In4Al2N3P3 (P3m1)

This crystal was derived from In4Ga2N3P3 (P3m1; itself made from InN by substitution) by replacing Ga by Al.

We optimised the atoms and lattice with plane-wave LDA in Quantum ESPRESSO, keeping the symmetry. For comparison we relaxed it with the machine-learned potential PET-OMAD-S.

Computing times, on virtual CPUs of a shared server
Method | k-points | One run
LDA (Quantum ESPRESSO) | 10×10×2 | 2 min on 8 CPUs
SCAN (VASP) | 10×10×2 | not given
PET-OMAD-S | n/a | under 1 s on 1 CPU
One run is the wall time to compute the 12-atom cell from scratch, at fixed geometry with those k-points, plus any analysis of its bands, orbitals and charges, which differs between methods.

A machine-learned potential finds that this structure, once disturbed, distorts and gains at least 44 meV per atom. The density of states is a broadened average over interpolated bands, and can be 20% or more from the value at the Fermi level itself. The formation energy's elemental references include orthorhombic P.

Method | Formation energy (eV/atom) | Volume per atom (Å³) | Density of states within 0.4 eV of E_F (states/eV per atom)
LDA | −0.310 | 17.77 | 0.08
PET-OMAD-S | −0.210 | 18.27 | n/a

It has no band gap in LDA.

At 0 K, PET-OMAD-S finds a vibration that is very soft or unstable.

The crystal is trigonal (P3m1). Its primitive cell in fractional coordinates:
a, b, c = 3.671, 3.671, 18.269 Å; α, β, γ = 90°, 90°, 120°
N 0.6667 0.3333 0.3114
N 0.3333 0.6667 0.4357
N 0.6667 0.3333 0.9577
P 0.3333 0.6667 0.1298
P 0.6667 0.3333 0.606
P 0.3333 0.6667 0.806
Al 0.3333 0.6667 0.3346
Al 0.6667 0.3333 0.8555
In 0.6667 0.3333 0.1932
In 0.3333 0.6667 0.9924
In 0.6667 0.3333 0.4676
In 0.3333 0.6667 0.6703